Relaxed structures: Na2Li4CdCl8

One point defect at a time was put into Na2Li4CdCl8: Cd-on-Na antisite; Cl-on-Li antisite; F interstitial. The perfect cell has 30 atoms. Its lattice was held, and the atoms relaxed.

Na2Li4CdCl8 (I4/mmm), relaxed in PBE (VASP):
{"group": "I4/mmm", "cell": {"a": 7.656, "c": 10.815}, "sites": [["Cd", "2a", 0, 0, 0], ["Cl", "4d", 0, 0.5, 0.25], ["Cl", "4e", 0, 0, 0.2459], ["Cl", "8h", 0.2443, 0.2443, 0], ["Li", "8f", 0.25, 0.25, 0.25], ["Na", "4c", 0, 0.5, 0]]}

A neutral Cd-on-Na antisite in Na2Li4CdCl8 (I4/mmm), 30-atom cell, spin-polarized, relaxed in PBE (VASP):
30
Lattice="-5.4135 -5.4135 0 -5.4135 5.4135 0 0 0 -10.8149" pbc="T T T"
Cl -5.446 -2.721 -10.805
Na -2.761 -2.658 -10.808
Cl -5.421 2.8 -10.669
Li -7.591 -0.077 -8.573
Cl -8.236 -2.484 -8.15
Cl -0.289 0.081 -8.191
Cl -8.09 2.257 -8.196
Li -5.168 -2.825 -8.106
Cl -5.214 -0.29 -8.104
Li -5.419 3.024 -8.088
Li -2.728 0.421 -8.024
Cl -5.467 2.557 -5.7
Cl -2.692 0.219 -5.51
Cl -5.63 -2.727 -5.37
Cd -2.797 -2.608 -5.394
Cd -5.332 -0.082 -5.425
Na -2.886 2.883 -5.409
Cl -7.967 0.052 -5.136
Li -5.832 -2.695 -2.766
Cl -5.494 -5.138 -2.657
Cl -5.113 -0.214 -2.748
Li -8.436 0.006 -2.743
Cl -2.926 2.824 -2.676
Li -2.59 -0.273 -2.638
Cl -7.659 2.646 -2.606
Li -5.326 2.157 -2.237
Cl -8.216 0.006 -0.147
Cl -2.693 0.028 -0.068
Cd -5.467 -5.357 -0.014
Na -2.716 2.716 -0.003

A neutral Cl-on-Li antisite in Na2Li4CdCl8 (I4/mmm), 30-atom cell, relaxed in PBE (VASP):
30
Lattice="-5.4135 -5.4135 0 -5.4135 5.4135 0 0 0 -10.8149" pbc="T T T"
Cl -5.416 -2.806 -10.813
Na -8.099 2.637 -10.765
Li -5.821 -2.311 -8.486
Li -5.18 2.268 -8.418
Cl -2.686 2.465 -8.127
Cl -7.506 3.121 -8.062
Cl -5.258 -0.089 -8.006
Cl -9.33 1.298 -7.993
Cl -5.404 5.188 -7.995
Li -2.85 0.065 -7.846
Na -8.112 -2.692 -5.399
Cl -2.751 -0.032 -5.357
Cd -5.41 -0.045 -5.257
Cl -5.367 2.555 -5.256
Na -8.094 2.653 -5.349
Cl -5.408 -2.647 -5.237
Cl -8.001 -0.033 -5.072
Cl -5.412 -5.306 -2.803
Li -5.661 -2.731 -2.79
Li -5.384 2.417 -2.753
Li -2.723 -0.051 -2.678
Li -8.239 0.205 -2.699
Cl -2.738 2.519 -2.693
Cl -5.283 -0.116 -2.595
Cl -7.915 2.724 -2.644
Cl -8.238 -0.055 -0.246
Cd -5.398 5.34 -0.246
Cl -2.54 -0.057 -0.016
Cl -5.362 2.696 -0.012
Na -2.693 2.666 -0.047

A neutral F interstitial in Na2Li4CdCl8 (I4/mmm), 30-atom cell, spin-polarized, relaxed in PBE (VASP):
31
Lattice="-5.4135 -5.4135 0 -5.4135 5.4135 0 0 0 -10.8149" pbc="T T T"
Cd -5.448 -5.329 -10.798
Na -2.712 -2.666 -10.784
Cl -5.39 -2.647 -10.811
Na -8.136 -2.612 -10.721
Cl -8.31 0.051 -10.304
Li -5.169 -2.303 -8.362
Li -5.561 2.545 -8.309
Cl -7.518 -3.095 -8.056
Cl -5.695 -5.055 -8.045
Cl -2.68 -2.491 -8.027
Li -8.685 -0.225 -7.899
Cl -5.203 0.119 -7.917
F -4.206 3.65 -7.867
Li -2.739 -0.078 -7.708
Cl -8.073 0.037 -5.49
Na -2.784 2.761 -5.43
Na -2.71 -2.651 -5.286
Cl -5.411 -2.544 -5.186
Cd -5.39 0.042 -5.227
Cl -2.709 0.056 -5.204
Cl -5.453 2.622 -4.999
Li -8.583 -0.042 -3.063
Li -5.438 -2.58 -2.654
Cl -8.048 -2.462 -2.637
Cl -5.188 -0.014 -2.58
Cl -0.112 0.102 -2.613
Li -2.714 0.408 -2.61
Cl -8.151 2.311 -2.608
Li -5.697 2.401 -2.555
Cl -2.628 0.071 -0.122
Cl -5.443 2.816 -0.018
